Crystal record: CaSnCd2O4 (P1)

This crystal was derived from MgSnZn2O4 (Pmm2; itself made from SnO by substitution) by replacing Mg by Ca, then replacing Zn by Cd, then rearranging the Cd and Sn atoms into a pattern of space group P1.

PBEsol: plane-wave DFT (VASP), gave the structure
HSE06: hybrid DFT (VASP), at the PBEsol geometry
MACE-MPA-0+D3(BJ): machine-learned potential, relaxed for itself

Computing times, on virtual CPUs of a shared Intel Xeon server
Method | k-points | One run
PBEsol (VASP) | 5×5×4 | 3.3 min on 6 CPUs
r2SCAN (VASP) | 5×5×4 | 5 min on 8 CPUs
OFR2 (VASP) | 5×5×4 | 3.9 min on 8 CPUs
HSE06 (VASP) | 3×3×2 | 10 min on 16 CPUs
MACE-MPA-0+D3(BJ) | n/a | under 1 s on 1 CPU
One run is the wall time to compute the 16-atom cell from scratch, at fixed geometry with those k-points, plus any analysis of its bands, orbitals and charges, which differs between methods. Semilocal runs correct the energies, forces and stresses of HSE06 (VASP) for a coarse k-mesh, and a single run's time leaves them out.

The cell's proportions changed by 31% as it relaxed. The HSE06 k-mesh is coarse, which can put its gap about 0.05 eV off.

Band gap (eV): PBEsol gives 1.57, HSE06 gives 2.52
Formation energy (eV/atom): PBEsol gives −1.558, MACE-MPA-0+D3(BJ) gives −1.677
Volume per atom (Å³): PBEsol gives 16.91, MACE-MPA-0+D3(BJ) gives 16.61
Harmonic-mean electron mass (m_e): PBEsol gives 0.802

In PBEsol the gap is nearly direct in this ordered cell; the conduction edge is mainly O p and Cd s.

At 0 K, MACE-MPA-0+D3(BJ) finds almost no stiffness against one strain. In PBEsol another ordering, of space group Aem2, lies 24 meV/atom lower.

Triclinic, P1 (No. 1), with a = 5.758 Å, b = 6.672 Å, c = 7.606 Å, α = 85.6°, β = 80.2°, γ = 70.0°
O (0.537, 0.062, 0.021), (0.061, 0.555, 0.002), (0.089, 0.073, 0.761), (0.616, 0.578, 0.747), (0.715, 0.250, 0.507), (0.282, 0.711, 0.490), (0.969, 0.006, 0.217), (0.563, 0.459, 0.194)
Ca (0.127, 0.204, 0.008), (0.658, 0.700, 0.999)
Cd (0.193, 0.727, 0.785), (0.676, 0.228, 0.799), (0.110, 0.647, 0.268), (0.151, 0.076, 0.460)
Sn (0.590, 0.154, 0.281), (0.664, 0.570, 0.462)